Relaxed structures: TaNbO5

Biaxial strain was applied to TaNbO5 in the (001) plane. Positive strain is tensile. Indices refer to the conventional cell of the ordered crystal (Cm). The atoms and the rest of the lattice relaxed, so that the only stress is the imposed one.

TaNbO5 (Cm), -0.75% biaxial strain in the (001) plane, relaxed in r2SCAN (VASP):
{"group": "Cm", "cell": {"a": 8.314, "b": 6.758, "c": 5.49, "beta": 128.37}, "sites": [["Nb", "2a", 0.2118, 0, 0.1371], ["O", "2a", 0.0706, 0, 0.2925], ["O", "2a", 0.4014, 0.5, 0.7178], ["O", "2a", 0.4862, 0, 0.5112], ["O", "4b", 0.2386, 0.2477, 0.0063], ["Ta", "2a", 0.2663, 0.5, 0.8829]]}

TaNbO5 (Cm), -0.75% biaxial strain in the (001) plane, relaxed in PBE (VASP):
{"group": "Cm", "cell": {"a": 8.537, "b": 6.693, "c": 5.853, "beta": 130.24}, "sites": [["Nb", "2a", 0.2109, 0, 0.1361], ["O", "2a", 0.0739, 0, 0.2818], ["O", "2a", 0.3998, 0.5, 0.7304], ["O", "2a", 0.4863, 0, 0.5091], ["O", "4b", 0.2382, 0.2483, 0.0073], ["Ta", "2a", 0.2659, 0.5, 0.8823]]}

TaNbO5 (Cm), -1.5% biaxial strain in the (001) plane, relaxed in r2SCAN (VASP):
{"group": "Cm", "cell": {"a": 8.251, "b": 6.707, "c": 5.514, "beta": 127.75}, "sites": [["Nb", "2a", 0.2132, 0, 0.1411], ["O", "2a", 0.0669, 0, 0.2889], ["O", "2a", 0.4052, 0.5, 0.7213], ["O", "2a", 0.4863, 0, 0.5111], ["O", "4b", 0.2386, 0.2476, 0.0065], ["Ta", "2a", 0.2646, 0.5, 0.8787]]}

TaNbO5 (Cm), -1.5% biaxial strain in the (001) plane, relaxed in PBE (VASP):
{"group": "Cm", "cell": {"a": 8.473, "b": 6.643, "c": 5.863, "beta": 129.64}, "sites": [["Nb", "2a", 0.2125, 0, 0.1399], ["O", "2a", 0.0705, 0, 0.2791], ["O", "2a", 0.4031, 0.5, 0.7328], ["O", "2a", 0.4863, 0, 0.5094], ["O", "4b", 0.2384, 0.2481, 0.0073], ["Ta", "2a", 0.2643, 0.5, 0.8784]]}

TaNbO5 (Cm), -2.25% biaxial strain in the (001) plane, relaxed in r2SCAN (VASP):
{"group": "Cm", "cell": {"a": 8.188, "b": 6.656, "c": 5.537, "beta": 127.13}, "sites": [["Nb", "2a", 0.2147, 0, 0.1451], ["O", "2a", 0.0632, 0, 0.2855], ["O", "2a", 0.4087, 0.5, 0.7246], ["O", "2a", 0.4864, 0, 0.5113], ["O", "4b", 0.2387, 0.2475, 0.0066], ["Ta", "2a", 0.263, 0.5, 0.8746]]}

TaNbO5 (Cm), -2.25% biaxial strain in the (001) plane, relaxed in PBE (VASP):
{"group": "Cm", "cell": {"a": 8.408, "b": 6.592, "c": 5.873, "beta": 129.02}, "sites": [["Nb", "2a", 0.214, 0, 0.1438], ["O", "2a", 0.067, 0, 0.2763], ["O", "2a", 0.4064, 0.5, 0.7353], ["O", "2a", 0.4864, 0, 0.5096], ["O", "4b", 0.2385, 0.2479, 0.0073], ["Ta", "2a", 0.2627, 0.5, 0.8745]]}

TaNbO5 (Cm), -2.25% biaxial strain in the (001) plane, other dimensions held, relaxed in r2SCAN (VASP):
{"group": "Cm", "cell": {"a": 8.188, "b": 6.656, "c": 5.419, "beta": 128.3}, "sites": [["Nb", "2a", 0.212, 0, 0.1396], ["O", "2a", 0.067, 0, 0.2963], ["O", "2a", 0.3998, 0.5, 0.7087], ["O", "2a", 0.4823, 0, 0.5217], ["O", "4b", 0.242, 0.243, 0.0024], ["Ta", "2a", 0.2683, 0.5, 0.8831]]}

TaNbO5 (Cm), -2.25% biaxial strain in the (001) plane, other dimensions held, relaxed in PBE (VASP):
{"group": "Cm", "cell": {"a": 8.408, "b": 6.592, "c": 5.789, "beta": 130.18}, "sites": [["Nb", "2a", 0.2585, 0.5, 0.8628], ["O", "2a", 0.0686, 0, 0.2756], ["O", "2a", 0.3966, 0.5, 0.7134], ["O", "2a", 0.4837, 0, 0.4885], ["O", "4b", 0.2297, 0.2532, 0.9937], ["Ta", "2a", 0.2017, 0, 0.1183]]}
